Computed properties of YbCo2Sn2 (I4/mmm)

YbCo2Sn2 was derived from YbCo2Si2 (I4/mmm) by replacing Si by Sn.

The geometry is from r2SCAN (our DFT code, 500 eV cutoff) under symmetry constraints. Values from the hybrid HSE06 (our DFT code) and PBEsol (our DFT code) follow a separate relaxation.

Computing times, on virtual CPUs of a shared AMD EPYC server
Method | k-points | One run
r2SCAN (our DFT code) | 10×10×10 | 1.9 min on 1 CPU
PBEsol (our DFT code) | 10×10×10 | 50 s on 1 CPU
r2SCAN-L (VASP) | 10×10×10 | not given
LAK (VASP) | 10×10×10 | not given
HSE06 (our DFT code) | 8×8×8 | 3.8 min on 12 CPUs
One run is the wall time to compute the 5-atom cell from scratch, at fixed geometry with those k-points, plus any analysis of its bands, orbitals and charges, which differs between methods.

A machine-learned potential finds that this structure, once disturbed, distorts and gains at least 45 meV per atom. The properties listed below are for a state with no moment on Co. HSE06 tends to make a metal's bands too wide and its moments too large, so a GGA is often nearer to measurement. The density of states is a broadened average over interpolated bands, and can be 20% or more from the value at the Fermi level itself. A review of the runs doubts the density of states from r2SCAN (our DFT code) and PBEsol (our DFT code), as the average over energy may be far from the value at the Fermi level itself, and can even change the other way.

The crystal is tetragonal (I4/mmm). Its primitive cell in JSON:
{"lattice_angstrom": [[0.0, -4.1765, 0.0], [-4.1765, 0.0, 0.0], [2.0883, -2.0883, -5.5318]], "species": ["Sn", "Sn", "Co", "Co", "Yb"], "fractional": [[0.3694, 0.6306, 0.2612], [0.6306, 0.3694, 0.7388], [0.75, 0.75, 0.5], [0.25, 0.25, 0.5], [0.0, 0.0, 0.0]]}

Formation energy (eV/atom): r2SCAN gives −0.116, HSE06 gives 0.048, PBEsol gives −0.224
Volume per atom (Å³): r2SCAN gives 19.30, HSE06 gives 19.58, PBEsol gives 18.86
Bulk modulus (GPa): r2SCAN gives 95, PBEsol gives 97
Density of states at E_F (states/eV per atom): r2SCAN gives 1.48, HSE06 gives 0.27, PBEsol gives 1.60
Shear modulus (GPa): r2SCAN gives 40, PBEsol gives 34
Debye temperature from elasticity (K): r2SCAN gives 262, PBEsol gives 240

It has no band gap in r2SCAN, and the states at the Fermi level are mainly Yb f. It has none in HSE06 either.

At 0 K, PBEsol finds no imaginary vibration at the zone centre.